Crystal record: Dy2Ni6Ge3 (P-62m)

The starting structure is that of La2Zn6Ge3 (P-62m), with La replaced by Dy, and Zn replaced by Ni.

VASP relaxed the atoms and the lattice in PBE, with PBE PAW potentials (Ni_pv, Ge_d, Dy_3), a 520 eV cutoff, Gaussian smearing of 0.1 eV and 5×5×7 k-points along the computed cell's own vectors. The spins are collinear and spin–orbit coupling is left out, so no moment has an orbital part. An atom's moment is the part within a sphere round it, so the atoms' moments needn't add up to the cell's.

Computing times, on virtual CPUs of a shared Intel Xeon server
Method | k-points | Work | Runs | Total CPU time
PBE (VASP) | 5×5×7 | 1 cell of 11 atoms, relaxed | 7 | 8.4 h
A total includes any relaxation, mostly from another method's geometry, and further runs for band edges, spin states, other properties or references, whose cells and meshes can differ.

The 4f electrons of Dy are frozen in the core, as in Dy³⁺, so no computed moment includes theirs. By Hund's rules the free ion has 10 μB, from spin and orbit together, and a crystal's field can lower that. The PBE formation energy is against the pure elements, each relaxed by the same method, and has no fitted corrections. In a test on known compounds, such values lay typically 0.05 eV per atom from measured enthalpies, and over 0.18 in one case of ten. It doesn't show whether the crystal is stable against other compounds.

The crystal is hexagonal, P-62m (No. 189), with a = 6.933 Å, c = 4.040 Å. These and the sites are of the conventional cell, and the computed one has 11 atoms.

Element | Site | Position | Spin moment in PBE, without the 4f electrons of Dy (μB)
Ni | 3g | 0, 0.7262, 1/2 | 0.00
Ni | 3f | 0, 0.1994, 0 | 0.00
Ge | 3g | 0, 0.3824, 1/2 | 0.00
Dy | 2c | 1/3, 2/3, 0 | 0.00

Property | Method and value
Net spin moment of the 11-atom cell, without the 4f electrons of Dy | PBE gives 0.00 μB
Formation energy | PBE gives −0.509 eV/atom
Volume | PBE gives 15.29 Å³ per atom

In PBE the state given has no atom with a moment of 0.1 μB or more, and no gap or one of under 0.1 eV. Its spins started with sizes of 1.5 μB on Ni. The crystal was first relaxed from a start with parallel spins, and two other patterns of signs were then tried at that geometry. Both ended with much the same moments as the first. An order that wasn't tried may lie lower. The relaxation kept the symmetry of the atoms and their starting spins. Any distortions of under 0.02 Å were then averaged out.